Relaxed structures: Mg2Zn2SeTe3

In Mg2Zn2SeTe3, one Mg atom in 12 (next to 1 Se and 3 Te) was replaced by Cu or In. All runs used one cell of 48 atoms, in which the atoms and the lattice relaxed.

Mg2Zn2SeTe3 (P1), relaxed in r2SCAN:
48
Lattice="-7.5255 8.7088 -0.0057 -2.5033 -8.709 7.1879 5.021 8.7076 7.1913" pbc="T T T"
Zn -2.581 4.354 1.84
Zn -6.181 6.532 1.841
Se -3.759 2.177 2.599
Se -3.759 6.531 2.599
Te 0.004 0 2.652
Te 0.003 4.354 2.651
Mg -3.774 -2.178 5.212
Mg -3.774 2.177 5.211
Mg -3.775 6.531 5.211
Mg -3.775 10.885 5.211
Mg -7.519 0 5.406
Mg 0.006 -0.001 5.411
Mg -7.519 4.354 5.406
Mg 0.006 4.353 5.411
Mg 0.006 8.708 5.411
Te -4.986 -4.355 6.381
Te -1.285 -2.178 6.398
Te -4.986 0 6.381
Te -8.81 2.177 6.392
Te -1.285 2.176 6.397
Te -4.986 4.354 6.38
Te 2.539 4.353 6.385
Te -1.285 6.531 6.397
Te -4.986 8.708 6.38
Te 2.539 8.708 6.385
Te -1.285 10.885 6.397
Zn -1.159 -2.178 9.034
Zn -5.084 0 9.028
Zn -8.684 2.177 9.029
Zn -1.159 2.177 9.034
Zn -5.084 4.354 9.027
Zn 2.441 4.354 9.032
Zn -1.159 6.531 9.033
Zn -5.085 8.708 9.027
Zn 2.441 8.708 9.032
Zn -1.16 10.885 9.033
Te -2.5 -0.001 9.839
Se -6.262 2.177 9.787
Se 1.263 2.176 9.791
Te -2.5 4.354 9.839
Se -6.263 6.531 9.786
Se 1.263 6.531 9.791
Te -2.501 8.708 9.838
Te -2.501 13.062 9.838
Mg 1.247 2.176 12.403
Mg -6.278 6.53 12.398
Mg -2.498 4.353 12.598
Te -3.789 6.53 13.584

Mg2Zn2SeTe3 (P1), relaxed in PBEsol:
48
Lattice="-7.4677 8.6408 -0.006 -2.4838 -8.641 7.169 4.9814 8.6385 7.171" pbc="T T T"
Zn -2.561 4.32 1.838
Zn -6.135 6.481 1.84
Zn -6.135 10.801 1.839
Te 0.002 0 2.641
Se -3.728 2.16 2.576
Te 0.002 4.32 2.64
Se -3.729 6.48 2.575
Mg -3.747 -2.161 5.184
Mg -3.747 2.16 5.183
Mg -3.748 6.48 5.182
Mg -3.748 10.8 5.182
Mg -7.458 0 5.389
Mg 0.008 -0.001 5.394
Mg -7.459 4.32 5.389
Mg 0.008 4.319 5.393
Mg 0.008 8.639 5.393
Te -4.94 -4.321 6.379
Te -1.282 -2.161 6.397
Te -4.941 0 6.378
Te -8.749 2.16 6.392
Te -1.282 2.159 6.396
Te -4.941 4.32 6.378
Te 2.526 4.319 6.382
Te -1.282 6.479 6.396
Te -4.941 8.64 6.377
Te 2.526 8.639 6.382
Te -1.283 10.799 6.395
Zn -1.152 -2.161 9.013
Zn -5.045 -0.001 9.006
Zn -1.152 2.159 9.013
Zn -5.045 4.319 9.005
Zn 2.421 4.319 9.01
Zn -1.153 6.479 9.012
Zn -5.046 8.639 9.005
Zn 2.421 8.639 9.009
Zn -1.153 10.799 9.011
Se -6.213 2.159 9.743
Se 1.254 2.159 9.748
Se -6.213 6.479 9.743
Se 1.254 6.479 9.747
Te -2.482 -0.001 9.808
Te -2.483 4.319 9.808
Te -2.483 8.639 9.807
Te -2.484 12.959 9.806
Mg -6.232 6.479 12.35
Mg 1.235 2.158 12.355
Mg -2.477 4.318 12.561
Te -3.767 6.478 13.563

Cu substituting for Mg (next to 1 Se and 3 Te) in Mg2Zn2SeTe3 (P1), 1 in 12, relaxed in r2SCAN:
48
Lattice="-7.4707 8.6574 -0.0055 -2.4905 -8.6621 7.1817 4.9975 8.6677 7.1944" pbc="T T T"
Zn -2.569 4.336 1.838
Zn -6.135 6.493 1.849
Zn -6.082 10.826 1.887
Se -3.744 2.165 2.584
Te 0.007 4.336 2.645
Se -3.728 6.503 2.606
Te 0.003 0.007 2.651
Mg -3.753 -2.162 5.207
Mg -3.757 2.177 5.198
Mg -3.732 6.52 5.212
Cu -3.735 10.828 5.216
Mg -7.466 0.004 5.397
Mg 0.067 0.019 5.401
Mg -7.458 4.32 5.402
Mg 0.065 4.298 5.393
Mg -0.041 8.686 5.394
Te 2.612 4.211 6.342
Te -4.848 8.782 6.333
Te -4.98 -4.345 6.373
Te -1.257 -2.147 6.391
Te -4.951 0.011 6.404
Te -8.749 2.164 6.424
Te -1.269 2.163 6.399
Te -4.942 4.35 6.409
Te -1.238 6.472 6.407
Te 2.491 8.651 6.387
Te -1.413 10.834 6.361
Zn -1.145 -2.158 9.025
Zn -1.138 2.169 9.036
Zn 2.442 4.321 8.982
Zn -1.137 6.494 9.042
Zn -5.034 8.666 8.969
Zn 2.427 8.665 9.034
Zn -1.157 10.828 8.983
Zn -5.08 0.058 9.065
Zn -5.077 4.281 9.068
Te -2.487 0.007 9.83
Se 1.27 2.164 9.788
Te -2.483 4.328 9.839
Se -6.209 6.5 9.767
Se 1.274 6.488 9.788
Te -2.472 8.66 9.837
Te -2.471 12.991 9.843
Se -6.219 2.169 9.936
Mg 1.25 2.152 12.397
Mg -6.251 6.463 12.372
Mg -2.522 4.318 12.586
Te -3.775 6.508 13.589

Cu substituting for Mg (next to 1 Se and 3 Te) in Mg2Zn2SeTe3 (P1), 1 in 12, relaxed in PBEsol:
48
Lattice="-7.4103 8.5873 -0.0059 -2.4693 -8.5914 7.1598 4.9557 8.596 7.1715" pbc="T T T"
Zn -2.546 4.301 1.835
Zn -6.087 6.439 1.846
Zn -6.031 10.738 1.896
Te 0.002 0.006 2.643
Se -3.715 2.148 2.554
Te 0.005 4.3 2.636
Se -3.696 6.45 2.58
Mg -3.727 -2.141 5.173
Mg -3.734 2.159 5.163
Mg -3.712 6.466 5.182
Cu -3.71 10.74 5.182
Mg -7.401 0.004 5.379
Mg 0.073 0.017 5.387
Mg -7.393 4.28 5.382
Mg 0.067 4.266 5.378
Mg -0.038 8.622 5.376
Te 2.604 4.161 6.325
Te -4.791 8.725 6.317
Te -1.426 10.746 6.344
Te -4.927 -4.311 6.368
Te -1.255 -2.132 6.385
Te -4.903 0.012 6.408
Te -8.683 2.144 6.431
Te -1.269 2.144 6.395
Te -4.895 4.312 6.414
Te -1.238 6.423 6.402
Te 2.479 8.581 6.381
Zn 2.422 4.288 8.944
Zn -4.993 8.593 8.932
Zn -1.151 10.74 8.943
Zn -1.137 -2.143 8.999
Zn -5.038 0.06 9.05
Zn -1.129 2.152 9.011
Zn -1.131 6.443 9.016
Zn 2.408 8.596 9.008
Zn -5.037 4.242 9.053
Se 1.264 2.146 9.735
Se -6.156 6.446 9.715
Se 1.265 6.435 9.737
Te -2.465 0.006 9.796
Te -2.462 4.294 9.807
Te -2.454 8.592 9.802
Te -2.453 12.883 9.806
Se -6.166 2.15 9.924
Mg 1.244 2.132 12.339
Mg -6.212 6.407 12.315
Mg -2.498 4.28 12.548
Te -3.758 6.454 13.562

In substituting for Mg (next to 1 Se and 3 Te) in Mg2Zn2SeTe3 (P1), 1 in 12, relaxed in r2SCAN:
48
Lattice="-7.5358 8.7217 -0.0038 -2.5064 -8.7199 7.2299 5.0268 8.7213 7.2365" pbc="T T T"
Zn -2.585 0.003 1.87
Zn -2.58 4.363 1.859
Zn -6.185 6.538 1.854
Se -3.724 2.188 2.641
Se -3.758 6.547 2.6
Te 0.014 0.001 2.658
Te 0.011 4.352 2.661
Mg -3.769 -2.187 5.247
Mg -3.753 2.188 5.249
Mg -3.756 6.554 5.212
In -3.77 10.91 5.22
Mg -7.532 -0.009 5.426
Mg -0.003 0.003 5.425
Mg -7.525 4.371 5.431
Mg -0.008 4.359 5.427
Mg 0.011 8.707 5.428
Te -4.996 -4.358 6.429
Te -1.277 -2.176 6.448
Te -4.987 -0.001 6.377
Te -8.836 2.182 6.381
Te -4.978 4.384 6.381
Te -1.284 6.543 6.444
Te 2.536 8.711 6.441
Te -1.27 2.18 6.451
Te 2.504 4.403 6.51
Te -5.02 8.676 6.489
Te -1.215 10.904 6.513
Zn -5.087 -0.024 9.018
Zn -8.719 2.178 9.014
Zn -5.091 4.378 9.031
Zn -1.161 -2.182 9.096
Zn -1.167 2.179 9.096
Zn -1.167 6.547 9.1
Zn 2.415 4.371 9.174
Zn -5.12 8.713 9.16
Zn -1.134 10.905 9.173
Se -6.271 2.171 9.667
Te -2.515 -0.002 9.892
Se 1.246 2.178 9.871
Te -2.516 4.361 9.89
Se -6.284 6.51 9.869
Se 1.248 6.567 9.876
Te -2.513 8.724 9.899
Te -2.508 13.086 9.904
Mg 1.219 2.176 12.481
Mg -6.285 6.539 12.483
Mg -2.495 4.38 12.656
Te -3.798 6.538 13.674

In substituting for Mg (next to 1 Se and 3 Te) in Mg2Zn2SeTe3 (P1), 1 in 12, relaxed in PBEsol:
48
Lattice="-7.4835 8.661 -0.0053 -2.4877 -8.6594 7.1969 4.9907 8.6581 7.2008" pbc="T T T"
Zn -6.144 6.491 1.849
Zn -2.568 0.005 1.867
Zn -2.562 4.331 1.853
Te 0.011 -0.001 2.635
Se -3.698 2.174 2.602
Te 0.009 4.323 2.637
Se -3.731 6.494 2.568
Mg -3.75 -2.166 5.208
Mg -3.734 2.173 5.206
Mg -3.728 6.495 5.171
In -3.75 10.831 5.213
Mg -0.008 0.004 5.389
Mg -7.471 4.34 5.401
Mg -0.011 4.326 5.391
Mg 0.015 8.638 5.392
Te -4.954 -4.329 6.411
Te -1.277 -2.161 6.427
Te -4.95 0.006 6.373
Te -8.773 2.167 6.378
Te -1.27 2.164 6.433
Te -4.941 4.348 6.377
Te -1.281 6.495 6.428
Te 2.524 8.648 6.422
Te 2.494 4.372 6.477
Te -4.979 8.612 6.454
Te -1.218 10.826 6.477
Zn -5.049 -0.031 8.998
Zn -8.653 2.162 8.994
Zn -5.054 4.346 9.011
Zn -1.152 -2.17 9.053
Zn -1.159 2.163 9.057
Zn 2.4 4.335 9.133
Zn -1.157 6.502 9.062
Zn -5.079 8.661 9.114
Zn -1.131 10.827 9.125
Se -6.222 2.153 9.664
Te -2.495 -0.005 9.834
Se 1.242 2.162 9.802
Te -2.496 4.33 9.833
Se -6.235 6.469 9.788
Se 1.243 6.52 9.804
Te -2.496 8.664 9.841
Te -2.492 12.991 9.844
Mg 1.215 2.158 12.409
Mg -6.242 6.498 12.393
Mg -2.474 4.356 12.588
Mg -2.488 8.649 12.599
Te -3.783 6.491 13.621
